Computed properties of AuSn2Sb2 (Aea2)

This crystal was built from CuSn4 (Aea2; itself made from AuSn4 by substitution) by replacing Cu by Au, then making a 1 + 1 superlattice of Sn and Sb (010) planes.

PBE: plane-wave DFT (our DFT code), gave the structure
PET-OMAD-S: machine-learned potential, relaxed for itself

Computing times, on virtual CPUs of a shared Intel Xeon (Granite Rapids) server
Method | k-points | One run
PBE (our DFT code) | 6×5×6 | 5.1 min on 1 CPU
r2SCAN+rVV10 (VASP) | 6×5×6 | not given
PET-OMAD-S | n/a | under 1 s on 1 CPU
One run is the wall time to compute the 10-atom cell from scratch, at fixed geometry with those k-points, plus any analysis of its bands, orbitals and charges, which differs between methods.

A machine-learned potential finds that this structure, once disturbed, distorts and gains at least 18 meV per atom. The density of states is a broadened average over interpolated bands, and can be 20% or more from the value at the Fermi level itself.

Orthorhombic, Aea2 (No. 41), with a = 6.673 Å, b = 6.624 Å, c = 12.113 Å
Au 4a (0, 0, 0.9926)
Sb 8b (0.163, 0.342, 0.1240)
Sn 8b (0.165, 0.168, 0.3597)

Property | PBE | PET-OMAD-S
Formation energy (eV/atom) | 0.015 | −0.013
Volume per atom (Å³) | 26.77 | 25.37
Density of states within 0.4 eV of E_F (states/eV per atom) | 0.49 | n/a

It has no band gap in PBE, and the states at the Fermi level are mainly Sb p and Sn p.

At 0 K, PET-OMAD-S finds it unstable against strain.